Relaxed structures: Cu2ZnGeS4

In Cu2ZnGeS4, one Ge atom in 4 was replaced by Si, Ga or In. All runs used one cell of 32 atoms, in which the atoms and the lattice relaxed.

Cu2ZnGeS4 (Pmn21), relaxed in r2SCAN+D3(BJ)-ATM (our DFT code):
{"group": "Pmn2_1", "cell": {"a": 7.382, "b": 6.454, "c": 6.148}, "sites": [["Cu", "4b", 0.2491, 0.1701, 0.9986], ["Ge", "2a", 0, 0.6672, 0.0065], ["S", "2a", 0, 0.3407, 0.1268], ["S", "2a", 0, 0.6782, 0.6415], ["S", "4b", 0.2443, 0.8382, 0.1304], ["Zn", "2a", 0, 0.3436, 0.5065]]}

Cu2ZnGeS4 (Pmn21), relaxed in HSE12 (our DFT code):
{"group": "Pmn2_1", "cell": {"a": 7.45, "b": 6.548, "c": 6.202}, "sites": [["Cu", "4b", 0.2487, 0.1708, 0.9991], ["Ge", "2a", 0, 0.6679, 0.0067], ["S", "2a", 0, 0.3485, 0.1272], ["S", "2a", 0, 0.6763, 0.6471], ["S", "4b", 0.2418, 0.8346, 0.1264], ["Zn", "2a", 0, 0.3458, 0.5074]]}

Cu2ZnGeS4 (Pmn21), relaxed in LDA (CP2K):
{"group": "Pmn2_1", "cell": {"a": 7.299, "b": 6.368, "c": 6.08}, "sites": [["Cu", "4b", 0.2487, 0.1704, 0.9988], ["Ge", "2a", 0, 0.6669, 0.0065], ["S", "2a", 0, 0.3376, 0.1264], ["S", "2a", 0, 0.6798, 0.6396], ["S", "4b", 0.2454, 0.8398, 0.1316], ["Zn", "2a", 0, 0.3439, 0.5059]]}

Si substituting for Ge in Cu2ZnGeS4 (Pmn21), 1 in 4, relaxed in r2SCAN (our DFT code):
32
Lattice="0 6.4672 -6.1594 0 -6.4617 -6.1537 -7.3886 0.0027 -6.1566" pbc="T T T"
Cu -5.545 1.109 -15.385
S -5.509 -1.044 -14.594
Cu -5.568 -1.083 -12.326
Cu -1.838 -1.106 -12.324
Zn -3.699 2.23 -12.277
S -5.584 -5.421 -11.498
S -1.805 1.043 -11.501
S -5.65 1.097 -11.543
S -3.705 -2.067 -11.445
Cu -5.54 1.109 -9.259
Zn 0 -2.234 -9.212
Ge -3.695 -2.144 -9.197
Cu -1.844 1.106 -9.228
Ge -3.694 4.321 -9.2
S -3.692 -4.258 -8.46
S -3.697 2.207 -8.463
S -5.498 -1.033 -8.436
S -1.879 -1.047 -8.438
S -1.891 5.431 -8.439
S 0 2.093 -8.267
Cu -5.551 -1.109 -6.168
Cu -1.821 -1.086 -6.169
Ge 0 -4.315 -6.108
Si 0 2.147 -6.113
Zn -3.69 2.227 -6.12
S 0 -2.208 -5.353
S -1.739 1.094 -5.386
S 0 4.173 -5.408
S -3.684 -2.069 -5.288
Cu -1.848 1.107 -3.103
Zn 0 -2.229 -3.014
S 0 2.078 -2.2

Si substituting for Ge in Cu2ZnGeS4 (Pmn21), 1 in 4, relaxed in PBEsol (our DFT code):
32
Lattice="0 6.4129 -6.1178 0 -6.4073 -6.1119 -7.3513 0.0028 -6.1148" pbc="T T T"
Cu -5.518 1.103 -15.278
S -5.493 -1.021 -14.485
Cu -5.54 -1.074 -12.239
Cu -1.826 -1.101 -12.238
Zn -3.678 2.208 -12.194
S -5.61 1.075 -11.456
S -5.545 -5.391 -11.409
S -3.687 -2.039 -11.39
S -1.806 1.019 -11.412
Zn 0 -2.211 -9.151
Cu -5.512 1.103 -9.197
Cu -1.833 1.1 -9.163
Ge -3.676 -2.127 -9.134
Ge -3.675 4.283 -9.137
S -3.673 -4.25 -8.404
S -5.482 -1.01 -8.368
S -1.858 -1.024 -8.37
S -3.678 2.16 -8.407
S -1.869 5.4 -8.371
S 0 2.066 -8.232
Ge 0 -4.277 -6.066
Cu -5.525 -1.104 -6.124
Cu -1.811 -1.077 -6.124
Si 0 2.13 -6.071
Zn -3.674 2.205 -6.079
S 0 4.164 -5.374
S 0 -2.162 -5.318
S -3.664 -2.042 -5.275
S -1.741 1.072 -5.341
Cu -1.839 1.1 -3.082
Zn 0 -2.207 -2.993
S 0 2.051 -2.208

Si substituting for Ge in Cu2ZnGeS4 (Pmn21), 1 in 4, relaxed in r2SCAN+D3(BJ)-ATM (our DFT code):
32
Lattice="0 6.4391 -6.1374 0 -6.4336 -6.1316 -7.357 0.0028 -6.1345" pbc="T T T"
Cu -5.522 1.105 -15.331
S -5.487 -1.037 -14.541
Cu -5.544 -1.078 -12.282
Cu -1.828 -1.102 -12.281
Zn -3.683 2.219 -12.233
S -5.559 -5.4 -11.456
S -1.798 1.037 -11.458
S -5.623 1.09 -11.5
S -3.689 -2.057 -11.405
Zn 0 -2.222 -9.18
Ge -3.679 -2.134 -9.164
Cu -5.516 1.105 -9.228
Cu -1.835 1.102 -9.197
Ge -3.678 4.302 -9.167
S -3.676 -4.242 -8.428
S -5.476 -1.027 -8.404
S -1.87 -1.04 -8.406
S -3.681 2.195 -8.431
S -1.881 5.409 -8.407
S 0 2.083 -8.24
Ge 0 -4.296 -6.086
Cu -5.529 -1.105 -6.146
Cu -1.813 -1.08 -6.147
Si 0 2.137 -6.091
Zn -3.674 2.216 -6.098
S -1.734 1.087 -5.365
S 0 4.158 -5.388
S 0 -2.196 -5.333
S -3.668 -2.06 -5.27
Cu -1.842 1.102 -3.093
Zn 0 -2.219 -3.003
S 0 2.069 -2.193

Si substituting for Ge in Cu2ZnGeS4 (Pmn21), 1 in 4, relaxed in HSE12 (our DFT code):
32
Lattice="0 6.5361 -6.192 0 -6.5305 -6.1861 -7.4253 0.0028 -6.189" pbc="T T T"
Cu -5.572 1.127 -15.466
S -5.52 -1.075 -14.695
Cu -5.598 -1.098 -12.386
Cu -1.84 -1.123 -12.384
Zn -3.722 2.266 -12.337
S -5.626 -5.456 -11.584
S -5.692 1.125 -11.624
S -1.8 1.077 -11.587
S -3.722 -2.103 -11.473
Zn 0 -2.27 -9.255
Cu -5.565 1.124 -9.308
Cu -1.854 1.125 -9.277
Ge -3.712 -2.163 -9.244
Ge -3.713 4.371 -9.247
S -3.71 -4.254 -8.501
S -5.508 -1.066 -8.503
S -1.905 -1.078 -8.506
S -3.715 2.279 -8.504
S -1.917 5.467 -8.506
S 0 2.127 -8.287
Cu -5.585 -1.126 -6.195
Cu -1.827 -1.101 -6.197
Ge 0 -4.365 -6.138
Si 0 2.168 -6.145
Zn -3.703 2.263 -6.148
S 0 -2.281 -5.378
S -1.733 1.122 -5.435
S 0 4.177 -5.431
S -3.704 -2.105 -5.284
Cu -1.86 1.121 -3.119
Zn 0 -2.265 -3.023
S 0 2.113 -2.179

Si substituting for Ge in Cu2ZnGeS4 (Pmn21), 1 in 4, relaxed in HSE06 (our DFT code):
32
Lattice="0 6.5329 -6.1948 0 -6.5272 -6.1888 -7.434 0.0029 -6.1918" pbc="T T T"
Cu -5.578 1.127 -15.472
S -5.529 -1.07 -14.697
Cu -5.605 -1.098 -12.392
Cu -1.844 -1.123 -12.39
Zn -3.726 2.264 -12.343
S -5.63 -5.458 -11.584
S -5.697 1.12 -11.625
S -1.804 1.072 -11.587
S -3.726 -2.097 -11.484
Zn 0 -2.267 -9.26
Cu -5.573 1.125 -9.312
Cu -1.856 1.124 -9.28
Ge -3.717 4.368 -9.251
Ge -3.717 -2.162 -9.248
S -3.714 -4.262 -8.507
S -5.517 -1.06 -8.502
S -1.905 -1.073 -8.505
S -3.72 2.268 -8.51
S -1.917 5.47 -8.505
S 0 2.122 -8.296
Cu -5.59 -1.126 -6.199
Cu -1.829 -1.101 -6.2
Zn -3.708 2.261 -6.151
Ge 0 -4.363 -6.141
Si 0 2.167 -6.147
S 0 -2.27 -5.382
S -1.737 1.118 -5.434
S 0 4.183 -5.436
S -3.708 -2.099 -5.293
Cu -1.861 1.122 -3.12
Zn 0 -2.263 -3.025
S 0 2.107 -2.187

Si substituting for Ge in Cu2ZnGeS4 (Pmn21), 1 in 4, relaxed in LDA (CP2K):
32
Lattice="0 6.3534 -6.0708 0 -6.3476 -6.0647 -7.2764 0.0029 -6.0678" pbc="T T T"
Cu -5.461 1.094 -15.165
S -5.433 -1.012 -14.374
Cu -5.482 -1.063 -12.145
Cu -1.804 -1.089 -12.145
Zn -3.641 2.191 -12.103
S -5.549 1.063 -11.365
S -5.491 -5.337 -11.325
S -3.647 -2.019 -11.292
S -1.785 1.013 -11.328
Zn 0 -2.192 -9.082
Ge -3.639 -2.108 -9.063
Cu -5.453 1.091 -9.126
Cu -1.815 1.091 -9.097
Ge -3.638 4.243 -9.066
S -3.636 -4.204 -8.339
S -5.424 -1.005 -8.305
S -1.843 -1.015 -8.306
S -3.64 2.146 -8.342
S -1.852 5.346 -8.308
S 0 2.044 -8.168
Cu -5.473 -1.092 -6.077
Cu -1.794 -1.066 -6.077
Ge 0 -4.236 -6.021
Si 0 2.11 -6.025
Zn -3.636 2.188 -6.035
S 0 -2.147 -5.281
S -1.727 1.06 -5.297
S 0 4.127 -5.33
S -3.629 -2.022 -5.224
Cu -1.823 1.088 -3.059
Zn 0 -2.191 -2.978
S 0 2.031 -2.182

Ga substituting for Ge in Cu2ZnGeS4 (Pmn21), 1 in 4, relaxed in r2SCAN (our DFT code):
32
Lattice="0 6.4899 -6.1769 0 -6.4929 -6.18 -7.3975 -0.0015 -6.1784" pbc="T T T"
Cu -5.543 1.109 -15.457
S -5.499 -1.046 -14.635
Cu -5.543 -1.102 -12.35
Cu -1.839 -1.112 -12.35
Zn -3.731 2.202 -12.302
S -5.589 -5.434 -11.567
S -1.809 1.058 -11.565
S -3.693 -2.105 -11.485
S -5.568 1.035 -11.539
Zn 0 -2.21 -9.266
Cu -5.532 1.106 -9.266
Cu -1.854 1.111 -9.278
Ge -3.698 -2.16 -9.229
Ge -3.699 4.332 -9.227
S -3.704 -4.279 -8.481
S -5.507 -1.058 -8.457
S -1.899 -1.045 -8.456
S -3.694 2.213 -8.479
S -1.89 5.434 -8.455
S 0 2.091 -8.425
Ge 0 -4.328 -6.151
Cu -5.558 -1.11 -6.171
Cu -1.855 -1.101 -6.172
Zn -3.666 2.203 -6.124
Ga 0 2.151 -6.142
S 0 -2.202 -5.416
S -1.83 1.037 -5.36
S 0 4.298 -5.389
S -3.705 -2.104 -5.307
Zn 0 -2.258 -3.06
Cu -1.866 1.107 -3.088
S 0 2.1 -2.229

Ga substituting for Ge in Cu2ZnGeS4 (Pmn21), 1 in 4, relaxed in PBEsol (our DFT code):
32
Lattice="0 6.4389 -6.137 0 -6.4409 -6.139 -7.3528 -0.001 -6.138" pbc="T T T"
Cu -5.51 1.098 -15.357
S -5.479 -1.021 -14.527
Cu -5.509 -1.093 -12.271
Cu -1.83 -1.098 -12.271
Zn -3.707 2.183 -12.224
S -5.542 -5.405 -11.478
S -5.529 1.016 -11.453
S -1.811 1.035 -11.477
S -3.67 -2.08 -11.434
Zn 0 -2.189 -9.203
Ge -3.675 -2.145 -9.169
Cu -5.498 1.094 -9.203
Cu -1.843 1.099 -9.219
Ge -3.677 4.295 -9.168
S -3.682 -4.273 -8.425
S -5.486 -1.033 -8.39
S -1.874 -1.02 -8.389
S 0 2.07 -8.385
S -3.671 2.167 -8.424
S -1.867 5.407 -8.389
Ge 0 -4.29 -6.11
Cu -5.523 -1.097 -6.133
Cu -1.844 -1.092 -6.133
Ga 0 2.138 -6.102
Zn -3.645 2.184 -6.086
S 0 -2.156 -5.379
S 0 4.286 -5.356
S -3.683 -2.08 -5.296
S -1.824 1.017 -5.315
Cu -1.855 1.095 -3.065
Zn 0 -2.233 -3.041
S 0 2.076 -2.237

Ga substituting for Ge in Cu2ZnGeS4 (Pmn21), 1 in 4, relaxed in r2SCAN+D3(BJ)-ATM (our DFT code):
32
Lattice="0 6.4624 -6.1547 0 -6.4653 -6.1576 -7.3658 -0.0014 -6.1562" pbc="T T T"
Cu -5.518 1.104 -15.403
S -5.477 -1.039 -14.581
Cu -5.519 -1.099 -12.308
Cu -1.832 -1.106 -12.307
Zn -3.715 2.192 -12.258
S -5.563 -5.412 -11.524
S -5.543 1.029 -11.495
S -1.803 1.051 -11.522
S -3.676 -2.096 -11.445
Ge -3.682 -2.15 -9.196
Zn 0 -2.199 -9.232
Cu -5.508 1.101 -9.233
Cu -1.847 1.105 -9.247
Ge -3.683 4.314 -9.194
S -3.688 -4.263 -8.449
S -5.486 -1.051 -8.426
S -1.889 -1.038 -8.425
S 0 2.082 -8.396
S -3.678 2.201 -8.447
S -1.88 5.413 -8.424
Cu -5.534 -1.105 -6.151
Cu -1.847 -1.097 -6.152
Ge 0 -4.309 -6.129
Ga 0 2.142 -6.12
Zn -3.651 2.194 -6.102
S 0 -2.191 -5.395
S 0 4.282 -5.368
S -3.689 -2.094 -5.289
S -1.823 1.03 -5.339
Cu -1.858 1.102 -3.077
Zn 0 -2.247 -3.049
S 0 2.091 -2.222

Ga substituting for Ge in Cu2ZnGeS4 (Pmn21), 1 in 4, relaxed in HSE06 (our DFT code):
32
Lattice="0 6.5526 -6.2095 0 -6.5577 -6.2149 -7.4382 -0.0025 -6.2122" pbc="T T T"
Cu -5.575 1.132 -15.544
S -5.513 -1.071 -14.732
Cu -5.57 -1.12 -12.412
Cu -1.842 -1.135 -12.412
Zn -3.754 2.225 -12.362
S -5.635 -5.476 -11.652
S -5.604 1.048 -11.615
S -1.803 1.079 -11.649
S -3.711 -2.14 -11.52
Ge -3.719 -2.176 -9.276
Zn 0 -2.236 -9.314
Cu -5.559 1.125 -9.321
Cu -1.863 1.135 -9.332
Ge -3.719 4.379 -9.273
S -3.725 -4.284 -8.525
S -5.525 -1.084 -8.521
S -1.925 -1.069 -8.519
S 0 2.117 -8.456
S -3.714 2.271 -8.523
S -1.913 5.471 -8.519
Ge 0 -4.375 -6.187
Cu -5.596 -1.133 -6.2
Cu -1.869 -1.117 -6.2
Ga 0 2.165 -6.173
Zn -3.684 2.227 -6.15
S 0 -2.262 -5.449
S -1.835 1.051 -5.403
S 0 4.312 -5.413
S -3.727 -2.138 -5.308
Zn 0 -2.292 -3.074
Cu -1.879 1.128 -3.109
S 0 2.132 -2.217

Ga substituting for Ge in Cu2ZnGeS4 (Pmn21), 1 in 4, relaxed in LDA (CP2K):
32
Lattice="0 6.3795 -6.0905 0 -6.3826 -6.0938 -7.2787 -0.0015 -6.0922" pbc="T T T"
Cu -5.452 1.085 -15.248
S -5.42 -1.016 -14.419
Cu -5.451 -1.085 -12.18
Cu -1.809 -1.084 -12.181
Zn -3.668 2.168 -12.136
S -5.489 -5.352 -11.396
S -5.468 1.004 -11.365
S -1.79 1.029 -11.395
S -3.63 -2.061 -11.338
Cu -1.827 1.087 -9.155
Zn 0 -2.172 -9.131
Ge -3.638 -2.128 -9.099
Cu -5.441 1.08 -9.135
Ge -3.641 4.253 -9.098
S -3.646 -4.23 -8.361
S -3.633 2.151 -8.359
S -5.429 -1.03 -8.329
S -1.859 -1.014 -8.327
S 0 2.047 -8.324
S -1.85 5.351 -8.327
Ge 0 -4.25 -6.067
Cu -5.469 -1.083 -6.089
Cu -1.828 -1.083 -6.088
Ga 0 2.121 -6.058
Zn -3.611 2.17 -6.044
S 0 -2.142 -5.343
S -1.81 1.006 -5.273
S 0 4.251 -5.31
S -3.649 -2.06 -5.245
Zn 0 -2.216 -3.027
Cu -1.838 1.082 -3.042
S 0 2.054 -2.213

In substituting for Ge in Cu2ZnGeS4 (Pmn21), 1 in 4, relaxed in r2SCAN (our DFT code):
32
Lattice="0 6.5194 -6.2047 0 -6.5315 -6.2175 -7.4471 -0.0061 -6.2111" pbc="T T T"
Cu -5.551 1.091 -15.57
S -5.512 -1.055 -14.703
Cu -5.542 -1.152 -12.418
Cu -1.873 -1.102 -12.417
Zn -3.737 2.203 -12.364
S -5.632 -5.451 -11.658
S -1.815 1.075 -11.651
S -3.694 -2.145 -11.536
S -5.482 0.957 -11.54
Cu -1.896 1.097 -9.358
Ge -3.726 -2.183 -9.274
Zn 0 -2.192 -9.276
Cu -5.553 1.096 -9.267
Ge -3.722 4.343 -9.267
S 0 2.093 -8.625
S -3.741 -4.303 -8.516
S -5.549 -1.089 -8.497
S -1.935 -1.049 -8.492
S -3.707 2.222 -8.51
S -1.898 5.436 -8.49
Ge 0 -4.344 -6.203
Cu -5.574 -1.096 -6.206
Cu -1.905 -1.145 -6.207
Zn -3.71 2.209 -6.153
In 0 2.161 -6.174
S 0 -2.201 -5.492
S 0 4.467 -5.352
S -3.753 -2.139 -5.325
S -1.965 0.963 -5.329
Zn 0 -2.252 -3.13
Cu -1.894 1.102 -3.056
S 0 2.119 -2.253

In substituting for Ge in Cu2ZnGeS4 (Pmn21), 1 in 4, relaxed in PBEsol (our DFT code):
32
Lattice="0 6.4671 -6.1634 0 -6.4782 -6.175 -7.3992 -0.0055 -6.1692" pbc="T T T"
Cu -5.517 1.079 -15.466
S -5.491 -1.029 -14.593
Cu -5.509 -1.14 -12.336
Cu -1.861 -1.089 -12.336
Zn -3.716 2.185 -12.285
S -5.58 -5.421 -11.565
S -1.819 1.051 -11.56
S -3.67 -2.119 -11.484
S -5.446 0.939 -11.451
Cu -1.882 1.085 -9.297
Ge -3.7 -2.167 -9.212
Zn 0 -2.175 -9.21
Cu -5.518 1.084 -9.202
Ge -3.699 4.305 -9.207
S 0 2.071 -8.579
S -3.718 -4.298 -8.46
S -3.682 2.175 -8.454
S -5.525 -1.064 -8.428
S -1.908 -1.024 -8.424
S -1.874 5.409 -8.422
Ge 0 -4.307 -6.158
Cu -5.538 -1.083 -6.167
Cu -1.89 -1.134 -6.167
In 0 2.15 -6.133
Zn -3.683 2.19 -6.115
S 0 -2.154 -5.452
S -3.73 -2.114 -5.315
S -1.954 0.945 -5.282
S 0 4.451 -5.318
Zn 0 -2.226 -3.108
Cu -1.881 1.089 -3.032
S 0 2.093 -2.259

In substituting for Ge in Cu2ZnGeS4 (Pmn21), 1 in 4, relaxed in r2SCAN+D3(BJ)-ATM (our DFT code):
32
Lattice="0 6.4914 -6.1823 0 -6.5034 -6.195 -7.4148 -0.006 -6.1886" pbc="T T T"
Cu -5.526 1.085 -15.516
S -5.49 -1.048 -14.649
Cu -5.519 -1.148 -12.375
Cu -1.865 -1.097 -12.375
Zn -3.722 2.194 -12.32
S -5.605 -5.429 -11.615
S -1.81 1.068 -11.608
S -3.677 -2.136 -11.496
S -5.457 0.95 -11.496
Cu -1.889 1.091 -9.327
Ge -3.709 -2.173 -9.24
Zn 0 -2.182 -9.24
Cu -5.529 1.091 -9.233
Ge -3.705 4.324 -9.234
S 0 2.083 -8.596
S -3.725 -4.287 -8.484
S -5.527 -1.083 -8.465
S -1.925 -1.042 -8.46
S -3.69 2.21 -8.478
S -1.888 5.415 -8.459
Ge 0 -4.325 -6.18
Cu -5.55 -1.091 -6.186
Cu -1.896 -1.142 -6.186
In 0 2.152 -6.152
Zn -3.693 2.2 -6.132
S 0 -2.189 -5.471
S -3.738 -2.13 -5.307
S -1.957 0.956 -5.307
S 0 4.451 -5.331
Zn 0 -2.24 -3.12
Cu -1.886 1.097 -3.044
S 0 2.11 -2.246

In substituting for Ge in Cu2ZnGeS4 (Pmn21), 1 in 4, relaxed in HSE06 (our DFT code):
32
Lattice="0 6.5799 -6.2352 0 -6.5958 -6.2518 -7.4889 -0.008 -6.2435" pbc="T T T"
Cu -5.585 1.112 -15.653
S -5.527 -1.083 -14.797
Cu -5.571 -1.169 -12.477
Cu -1.876 -1.127 -12.478
Zn -3.757 2.224 -12.418
S -5.682 -5.495 -11.74
S -1.807 1.093 -11.732
S -3.714 -2.18 -11.567
S -5.52 0.972 -11.617
Cu -1.904 1.12 -9.41
Ge -3.748 -2.2 -9.317
Zn 0 -2.219 -9.325
Cu -5.579 1.115 -9.322
Ge -3.741 4.388 -9.309
S -3.762 -4.308 -8.558
S -5.567 -1.117 -8.562
S -1.962 -1.075 -8.554
S 0 2.115 -8.647
S -1.922 5.471 -8.554
S -3.727 2.28 -8.549
Ge 0 -4.391 -6.24
Cu -1.918 -1.161 -6.233
Cu -5.613 -1.119 -6.234
Zn -3.732 2.232 -6.175
In 0 2.171 -6.202
S 0 -2.263 -5.524
S -1.969 0.98 -5.373
S 0 4.474 -5.379
S -3.775 -2.172 -5.323
Zn 0 -2.29 -3.145
Cu -1.91 1.123 -3.078
S 0 2.152 -2.241

In substituting for Ge in Cu2ZnGeS4 (Pmn21), 1 in 4, relaxed in LDA (CP2K):
32
Lattice="0 6.4078 -6.1175 0 -6.4192 -6.1295 -7.3243 -0.0057 -6.1235" pbc="T T T"
Cu -5.458 1.067 -15.357
S -5.432 -1.023 -14.484
Cu -5.452 -1.131 -12.245
Cu -1.841 -1.075 -12.246
Zn -3.677 2.172 -12.198
S -5.526 -5.368 -11.483
S -1.799 1.046 -11.477
S -3.63 -2.099 -11.388
S -5.386 0.928 -11.365
Cu -1.866 1.073 -9.233
Ge -3.662 -2.15 -9.143
Zn 0 -2.158 -9.136
Cu -5.461 1.07 -9.136
Ge -3.662 4.263 -9.137
S 0 2.047 -8.517
S -3.68 -4.254 -8.397
S -5.467 -1.06 -8.366
S -1.892 -1.017 -8.361
S -3.644 2.159 -8.391
S -1.857 5.354 -8.36
Ge 0 -4.266 -6.114
Cu -5.483 -1.07 -6.122
Cu -1.872 -1.126 -6.121
In 0 2.134 -6.089
Zn -3.647 2.177 -6.075
S 0 -2.14 -5.413
S -3.694 -2.093 -5.264
S 0 4.416 -5.272
S -1.939 0.934 -5.241
Zn 0 -2.209 -3.091
Cu -1.863 1.076 -3.012
S 0 2.071 -2.235
